Trigonal CsSnBiBr6 from first principles

This crystal was derived from CsSnSbBr6 (P312) by replacing Sb by Bi, then rearranging the Sn and Bi atoms into a pattern of space group P-31c.

Method
The geometry is from HSE06 (VASP, 450 eV cutoff) under symmetry constraints. Values from r2SCAN (VASP) and the machine-learned potential PET-OMAD-S+D3(BJ) follow a separate relaxation.

Computing times, on virtual CPUs of a shared AMD EPYC server
Method | k-points | One run
HSE06 (VASP) | 2×2×1 | 5 min on 6 CPUs
r2SCAN (VASP) | 3×3×1 | 4.3 min on 4 CPUs
r2SCANh (VASP) | 2×2×1 | 2.1 min on 12 CPUs
PET-OMAD-S+D3(BJ) | n/a | under 1 s on 1 CPU
One run is the wall time to compute the 18-atom cell from scratch, at fixed geometry with those k-points, plus any analysis of its bands, orbitals and charges, which differs between methods. Semilocal runs correct the energies, forces and stresses of HSE06 (VASP) for a coarse k-mesh, and a single run's time leaves them out.

Spin-orbit coupling is left out of the properties listed below, though the crystal holds Bi. The formation energy's elemental references include the Br2 molecule. The HSE06 k-mesh is coarse, which can put its gap about 0.05 eV off.

Structure
The crystal is trigonal (P-31c). Its primitive cell in POSCAR format:
CsSnBiBr6
1.0
7.6255 0 0
-3.8128 6.6039 0
0 0 16.124
Br Sn Bi Cs
12 2 2 2
Direct
0.3852 0.0227 0.1452
0.3727 0.9975 0.6452
0.9925 0.3777 0.1452
0.0176 0.3903 0.6452
0.6374 0.6299 0.1452
0.6249 0.6425 0.6452
0.9925 0.6299 0.3548
0.0176 0.6425 0.8548
0.6374 0.0227 0.3548
0.6249 0.9975 0.8548
0.3852 0.3777 0.3548
0.3727 0.3903 0.8548
0.3384 0.6768 0.25
0.6717 0.3434 0.75
0.3384 0.6768 0.75
0.6717 0.3434 0.25
0.0051 0.0101 0
0.0051 0.0101 0.5

Stability
At 0 K, PET-OMAD-S+D3(BJ) finds almost no stiffness against one strain.

Properties
Method | Band gap (eV) | Formation energy (eV/atom) | Volume per atom (Å³) | Harmonic-mean electron mass (m_e)
HSE06 | 3.31 | −1.137 | 45.11 | n/a
r2SCAN | 2.85 | −1.237 | 44.30 | 0.721
PET-OMAD-S+D3(BJ) | n/a | −1.223 | 38.42 | n/a

In HSE06 the gap is indirect; the valence edge is mainly Br p and Sn s; the conduction edge is mainly Bi p and Sn p.